Cubic TaMn4Ru from first principles

The starting structure is a calculated one from the Alexandria database (agm003199927).

The geometry is from r2SCAN (our DFT code, 500 eV cutoff) under symmetry constraints. Values from the hybrid HSE06 (our DFT code), PBEsol (our DFT code) and the machine-learned potential MACE-MPA-0 follow a separate relaxation.

Computing times, on virtual CPUs of a shared AMD EPYC server
Method | k-points | One run
r2SCAN (our DFT code) | 10×10×10 | 43 s on 1 CPU
r2SCAN (VASP) | 10×10×10 | not given
PBEsol (our DFT code) | 10×10×10 | 21 s on 1 CPU
r2SCAN (our DFT code, second run) | 10×10×10 | 23 s on 1 CPU
HSE06 (our DFT code) | 8×8×8 | 51 s on 4 CPUs
HISS (our DFT code) | 8×8×8 | 54 s on 4 CPUs
MACE-MPA-0 | n/a | under 1 s on 1 CPU
One run is the wall time to compute the 6-atom cell from scratch, at fixed geometry with those k-points, plus any analysis of its bands, orbitals and charges, which differs between methods.

The properties listed below are for a state with no moment on Mn. The formation energy's elemental references include antiferromagnetic fcc Mn. HSE06 tends to make a metal's bands too wide and its moments too large, so a GGA is often nearer to measurement. The density of states is a broadened average over interpolated bands, and can be 20% or more from the value at the Fermi level itself. A review of the runs doubts the formation energy from r2SCAN (our DFT code) and r2SCAN (our DFT code, second run), as the reference from which the result counts may be unsound.

Cubic, F-43m (No. 216), with a = 6.630 Å
Mn 16e (0.126, 0.126, 0.626)
Ru 4c (1/4, 1/4, 1/4)
Ta 4a (0, 0, 0)

Property | r2SCAN | HSE06 | PBEsol | MACE-MPA-0
Formation energy (eV/atom) | 0.157 | n/a | −0.165 | −0.168
Volume per atom (Å³) | 12.14 | 12.04 | 12.00 | 12.43
Bulk modulus (GPa) | n/a | 286 | 301 | n/a
Density of states at E_F (states/eV per atom) | 0.87 | 0.47 | 0.95 | n/a
Shear modulus (GPa) | n/a | 125 | 138 | n/a
Debye temperature from elasticity (K) | n/a | 477 | 502 | n/a
Highest phonon at Γ (cm⁻¹) | 281 | 380 | 313 | 153

It has no band gap in r2SCAN, and the states at the Fermi level are mainly Mn d. It has none in HSE06 or HISS either.

At 0 K, r2SCAN finds no imaginary vibration at the zone centre, though the hybrid HISS in our DFT code finds it unstable against strain. In r2SCAN it is unstable against its elements.